Relaxed structures: Ti2MoNi

One point defect at a time was put into Ti2MoNi: Ni vacancy; Ti-on-Ni antisite; Ti-on-Mo antisite. The perfect cell has 32 atoms. Its lattice was held, and the atoms relaxed.

A neutral Ni vacancy in Ti2MoNi (Fm-3m), 32-atom cell, relaxed in PBEsol (Quantum ESPRESSO):
{"group": "Fm-3m", "cell": {"a": 12.16}, "sites": [["Mo", "8c", 0.25, 0.25, 0.25], ["Mo", "24e", 0, 0, 0.2484], ["Ni", "4a", 0, 0, 0], ["Ni", "24d", 0, 0.25, 0.25], ["Ti", "32f", 0.1235, 0.1235, 0.3765], ["Ti", "32f", 0.1254, 0.1254, 0.1254]]}

A neutral Ti-on-Ni antisite in Ti2MoNi (Fm-3m), 32-atom cell, relaxed in PBEsol (Quantum ESPRESSO):
{"group": "Fm-3m", "cell": {"a": 12.16}, "sites": [["Mo", "8c", 0.25, 0.25, 0.25], ["Mo", "24e", 0, 0, 0.2516], ["Ni", "4a", 0, 0, 0], ["Ni", "24d", 0, 0.25, 0.25], ["Ti", "4b", 0, 0, 0.5], ["Ti", "32f", 0.1242, 0.1242, 0.1242], ["Ti", "32f", 0.128, 0.128, 0.372]]}

A neutral Ti-on-Mo antisite in Ti2MoNi (Fm-3m), 32-atom cell, relaxed in PBEsol (Quantum ESPRESSO):
{"group": "Fm-3m", "cell": {"a": 12.16}, "sites": [["Mo", "4b", 0, 0, 0.5], ["Mo", "24d", 0, 0.25, 0.25], ["Ni", "8c", 0.25, 0.25, 0.25], ["Ni", "24e", 0, 0, 0.2489], ["Ti", "4a", 0, 0, 0], ["Ti", "32f", 0.1246, 0.1246, 0.3754], ["Ti", "32f", 0.1265, 0.1265, 0.1265]]}
